Relaxed structures: NaTlCdS2

In NaTlCdS2, every Cd atom was replaced by Ca or Zn. Each began in the structure of NaTlCdS2, and the atoms and the lattice relaxed within its symmetry.

NaTlCdS2 (C2/m), relaxed in r2SCAN (our DFT code):
{"group": "C2/m", "cell": {"a": 17.079, "b": 4.321, "c": 7.979, "beta": 117.61}, "sites": [["Cd", "4i", 0.0611, 0.5, 0.7274], ["Na", "4i", 0.0803, 0, 0.235], ["S", "4i", 0.1097, 0, 0.9226], ["S", "4i", 0.1125, 0.5, 0.4698], ["Tl", "4i", 0.2385, 0, 0.7476]]}

NaTlCdS2 (C2/m), relaxed in BEEF-vdW (VASP):
{"group": "C2/m", "cell": {"a": 17.525, "b": 4.395, "c": 8.007, "beta": 117.14}, "sites": [["Cd", "4i", 0.0614, 0.5, 0.7284], ["Na", "4i", 0.0759, 0, 0.2329], ["S", "4i", 0.11, 0, 0.9268], ["S", "4i", 0.1105, 0.5, 0.4643], ["Tl", "4i", 0.2387, 0, 0.7446]]}

NaTlCdS2 (C2/m), relaxed in r2SCAN+SOC (our DFT code):
{"group": "C2/m", "cell": {"a": 17.033, "b": 4.317, "c": 8.0, "beta": 117.58}, "sites": [["Cd", "4i", 0.0598, 0.5, 0.7264], ["Na", "4i", 0.083, 0, 0.2367], ["S", "4i", 0.1081, 0, 0.9197], ["S", "4i", 0.1138, 0.5, 0.4728], ["Tl", "4i", 0.2365, 0, 0.7483]]}

NaTlCdS2 (C2/m), relaxed in LDA (SIESTA):
{"group": "C2/m", "cell": {"a": 16.339, "b": 4.25, "c": 7.851, "beta": 118.11}, "sites": [["Cd", "4i", 0.0623, 0.5, 0.7269], ["Na", "4i", 0.0809, 0, 0.237], ["S", "4i", 0.1142, 0, 0.9277], ["S", "4i", 0.1176, 0.5, 0.4727], ["Tl", "4i", 0.2454, 0, 0.7526]]}

NaTlCaS2 (C2/m), relaxed in PBEsol (our DFT code):
{"group": "C2/m", "cell": {"a": 15.164, "b": 4.744, "c": 8.229, "beta": 122.31}, "sites": [["Ca", "4i", 0.1259, 0.5, 0.4611], ["Na", "4i", 0.0628, 0, 0.8978], ["S", "4i", 0.0954, 0.5, 0.7675], ["S", "4i", 0.1493, 0, 0.3028], ["Tl", "4i", 0.2448, 0.5, 0.1809]]}

NaTlCaS2 (C2/m), relaxed in BEEF-vdW (VASP):
{"group": "C2/m", "cell": {"a": 15.549, "b": 4.834, "c": 8.356, "beta": 121.08}, "sites": [["Ca", "4i", 0.124, 0.5, 0.4606], ["Na", "4i", 0.0585, 0, 0.8915], ["S", "4i", 0.0903, 0.5, 0.7627], ["S", "4i", 0.1491, 0, 0.3025], ["Tl", "4i", 0.2419, 0.5, 0.1736]]}

NaTlCaS2 (C2/m), relaxed in r2SCAN+SOC (our DFT code):
{"group": "C2/m", "cell": {"a": 15.37, "b": 4.793, "c": 8.191, "beta": 121.47}, "sites": [["Ca", "4i", 0.1277, 0.5, 0.4655], ["Na", "4i", 0.0584, 0, 0.8898], ["S", "4i", 0.0899, 0.5, 0.7664], ["S", "4i", 0.15, 0, 0.2988], ["Tl", "4i", 0.2401, 0.5, 0.1697]]}

NaTlCaS2 (C2/m), relaxed in LDA (SIESTA):
{"group": "C2/m", "cell": {"a": 15.001, "b": 4.697, "c": 8.167, "beta": 122.58}, "sites": [["Ca", "4i", 0.1253, 0.5, 0.4597], ["Na", "4i", 0.0641, 0, 0.9005], ["S", "4i", 0.096, 0.5, 0.7681], ["S", "4i", 0.1489, 0, 0.3025], ["Tl", "4i", 0.2474, 0.5, 0.1865]]}

NaTlZnS2 (C2/m), relaxed in PBEsol (our DFT code):
{"group": "C2/m", "cell": {"a": 16.775, "b": 3.97, "c": 7.893, "beta": 117.21}, "sites": [["Na", "4i", 0.0874, 0, 0.2276], ["S", "4i", 0.0992, 0, 0.8913], ["S", "4i", 0.1072, 0.5, 0.4801], ["Tl", "4i", 0.2317, 0, 0.7483], ["Zn", "4i", 0.0521, 0.5, 0.7087]]}

NaTlZnS2 (C2/m), relaxed in BEEF-vdW (VASP):
{"group": "C2/m", "cell": {"a": 17.539, "b": 4.083, "c": 7.923, "beta": 116.3}, "sites": [["Na", "4i", 0.0798, 0, 0.2242], ["S", "4i", 0.0989, 0, 0.8955], ["S", "4i", 0.1024, 0.5, 0.4715], ["Tl", "4i", 0.2295, 0, 0.7404], ["Zn", "4i", 0.0531, 0.5, 0.7118]]}

NaTlZnS2 (C2/m), relaxed in r2SCAN+SOC (our DFT code):
{"group": "C2/m", "cell": {"a": 17.181, "b": 3.973, "c": 7.921, "beta": 115.02}, "sites": [["Na", "4i", 0.0891, 0, 0.224], ["S", "4i", 0.0908, 0, 0.8798], ["S", "4i", 0.1058, 0.5, 0.4775], ["Tl", "4i", 0.2219, 0, 0.7381], ["Zn", "4i", 0.0475, 0.5, 0.7039]]}

NaTlZnS2 (C2/m), relaxed in LDA (SIESTA):
{"group": "C2/m", "cell": {"a": 16.3, "b": 3.958, "c": 7.784, "beta": 117.57}, "sites": [["Na", "4i", 0.0842, 0, 0.228], ["S", "4i", 0.1049, 0, 0.9], ["S", "4i", 0.1097, 0.5, 0.4781], ["Tl", "4i", 0.2411, 0, 0.7527], ["Zn", "4i", 0.0546, 0.5, 0.7103]]}

NaTlZnS2 (C2/m), held on the lattice of NaTlCdS2, relaxed in r2SCAN (our DFT code):
{"group": "C2/m", "cell": {"a": 17.079, "b": 4.321, "c": 7.979, "beta": 117.61}, "sites": [["Na", "4i", 0.0878, 0, 0.2354], ["S", "4i", 0.0944, 0, 0.8831], ["S", "4i", 0.1057, 0.5, 0.4806], ["Tl", "4i", 0.2263, 0, 0.7485], ["Zn", "4i", 0.0514, 0.5, 0.7096]]}

NaTlZnS2 (C2/m), held on the lattice of NaTlCdS2, relaxed in PBEsol (our DFT code):
{"group": "C2/m", "cell": {"a": 16.696, "b": 4.289, "c": 7.962, "beta": 118.33}, "sites": [["Na", "4i", 0.0908, 0, 0.2392], ["S", "4i", 0.0968, 0, 0.8857], ["S", "4i", 0.1087, 0.5, 0.485], ["Tl", "4i", 0.2305, 0, 0.7544], ["Zn", "4i", 0.0525, 0.5, 0.7104]]}

NaTlZnS2 (C2/m), held on the lattice of NaTlCdS2, relaxed in BEEF-vdW (VASP):
{"group": "C2/m", "cell": {"a": 17.52, "b": 4.396, "c": 8.007, "beta": 117.15}, "sites": [["Na", "4i", 0.0813, 0, 0.2325], ["S", "4i", 0.0973, 0, 0.8911], ["S", "4i", 0.1025, 0.5, 0.4727], ["Tl", "4i", 0.2271, 0, 0.7449], ["Zn", "4i", 0.0529, 0.5, 0.7115]]}

NaTlZnS2 (C2/m), held on the lattice of NaTlCdS2, relaxed in r2SCAN+SOC (our DFT code):
{"group": "C2/m", "cell": {"a": 17.033, "b": 4.317, "c": 8.0, "beta": 117.57}, "sites": [["Na", "4i", 0.091, 0, 0.2368], ["S", "4i", 0.0921, 0, 0.8793], ["S", "4i", 0.107, 0.5, 0.4835], ["Tl", "4i", 0.2242, 0, 0.7492], ["Zn", "4i", 0.0501, 0.5, 0.7084]]}

NaTlZnS2 (C2/m), held on the lattice of NaTlCdS2, relaxed in LDA (SIESTA):
{"group": "C2/m", "cell": {"a": 16.336, "b": 4.25, "c": 7.85, "beta": 118.12}, "sites": [["Na", "4i", 0.088, 0, 0.2399], ["S", "4i", 0.1014, 0, 0.8941], ["S", "4i", 0.1105, 0.5, 0.4825], ["Tl", "4i", 0.2384, 0, 0.7572], ["Zn", "4i", 0.0544, 0.5, 0.7124]]}
